Relaxed structures: Hg4STe3

In Hg4STe3, one Hg atom in 16 (site 4 of 4) was replaced by Cd or In. All runs used one cell of 32 atoms, in which the atoms and the lattice relaxed.

Cd substituting for Hg (site 4 of 4) in Hg4STe3 (R3m), 1 in 16, relaxed in r2SCAN (VASP):
{"group": "R3m", "cell": {"a": 9.092, "c": 44.422}, "sites": [["Cd", "3a", 0, 0, 0.2616], ["Hg", "3a", 0, 0, 0.5076], ["Hg", "3a", 0, 0, 0.754], ["Hg", "3a", 0, 0, 0.9998], ["Hg", "9b", 0.1668, 0.3335, 0.087], ["Hg", "9b", 0.167, 0.3341, 0.8407], ["Hg", "9b", 0.1672, 0.3344, 0.5937], ["Hg", "9b", 0.1673, 0.3347, 0.3331], ["S", "3a", 0, 0, 0.3185], ["S", "9b", 0.1668, 0.3335, 0.6516], ["Te", "3a", 0, 0, 0.0639], ["Te", "3a", 0, 0, 0.5709], ["Te", "3a", 0, 0, 0.8175], ["Te", "9b", 0.1668, 0.3337, 0.1505], ["Te", "9b", 0.1669, 0.3338, 0.3972], ["Te", "9b", 0.1676, 0.3353, 0.9042]]}

Cd substituting for Hg (site 4 of 4) in Hg4STe3 (R3m), 1 in 16, relaxed in PBEsol (VASP):
{"group": "R3m", "cell": {"a": 9.0, "c": 44.093}, "sites": [["Cd", "3a", 0, 0, 0.7382], ["Hg", "3a", 0, 0, 0.0005], ["Hg", "3a", 0, 0, 0.2461], ["Hg", "3a", 0, 0, 0.4925], ["Hg", "9b", 0.0001, 0.5001, 0.2464], ["Hg", "9b", 0.0006, 0.5003, 0.4925], ["Hg", "9b", 0.0007, 0.5003, 0.7393], ["Hg", "9b", 0.0009, 0.5005, 0.0006], ["S", "3a", 0, 0, 0.6812], ["S", "9b", 0.0002, 0.5001, 0.6815], ["Te", "3a", 0, 0, 0.1826], ["Te", "3a", 0, 0, 0.4292], ["Te", "3a", 0, 0, 0.9363], ["Te", "9b", 0.0002, 0.5001, 0.1829], ["Te", "9b", 0.0004, 0.5002, 0.9363], ["Te", "9b", 0.0019, 0.5009, 0.4291]]}

In substituting for Hg (site 4 of 4) in Hg4STe3 (R3m), 1 in 16, relaxed in r2SCAN (VASP):
{"group": "R3m", "cell": {"a": 9.127, "c": 44.549}, "sites": [["Hg", "3a", 0, 0, 0.0009], ["Hg", "3a", 0, 0, 0.2462], ["Hg", "3a", 0, 0, 0.4952], ["Hg", "9b", 0.0019, 0.501, 0.4931], ["Hg", "9b", 0.0069, 0.5035, 0.0003], ["Hg", "9b", 0.1672, 0.3345, 0.5804], ["Hg", "9b", 0.1724, 0.3447, 0.0709], ["In", "3a", 0, 0, 0.7388], ["S", "3a", 0, 0, 0.6832], ["S", "9b", 0.0007, 0.5003, 0.6809], ["Te", "3a", 0, 0, 0.1817], ["Te", "3a", 0, 0, 0.4308], ["Te", "3a", 0, 0, 0.9363], ["Te", "9b", 0, 0.5, 0.9359], ["Te", "9b", 0.1671, 0.3342, 0.7618], ["Te", "9b", 0.1674, 0.3349, 0.5162]]}

In substituting for Hg (site 4 of 4) in Hg4STe3 (R3m), 1 in 16, relaxed in PBEsol (VASP):
{"group": "R3m", "cell": {"a": 9.046, "c": 44.093}, "sites": [["Hg", "3a", 0, 0, 0.5058], ["Hg", "3a", 0, 0, 0.7537], ["Hg", "3a", 0, 0, 0.9993], ["Hg", "9b", 0.0006, 0.5003, 0.753], ["Hg", "9b", 0.0085, 0.5042, 0.2622], ["Hg", "9b", 0.1677, 0.3354, 0.84], ["Hg", "9b", 0.1696, 0.3392, 0.3328], ["In", "3a", 0, 0, 0.2611], ["S", "3a", 0, 0, 0.3174], ["S", "9b", 0.1671, 0.3341, 0.6526], ["Te", "3a", 0, 0, 0.0639], ["Te", "3a", 0, 0, 0.5698], ["Te", "3a", 0, 0, 0.818], ["Te", "9b", 0.0001, 0.5, 0.064], ["Te", "9b", 0.0004, 0.5002, 0.8171], ["Te", "9b", 0.0024, 0.5012, 0.5712]]}
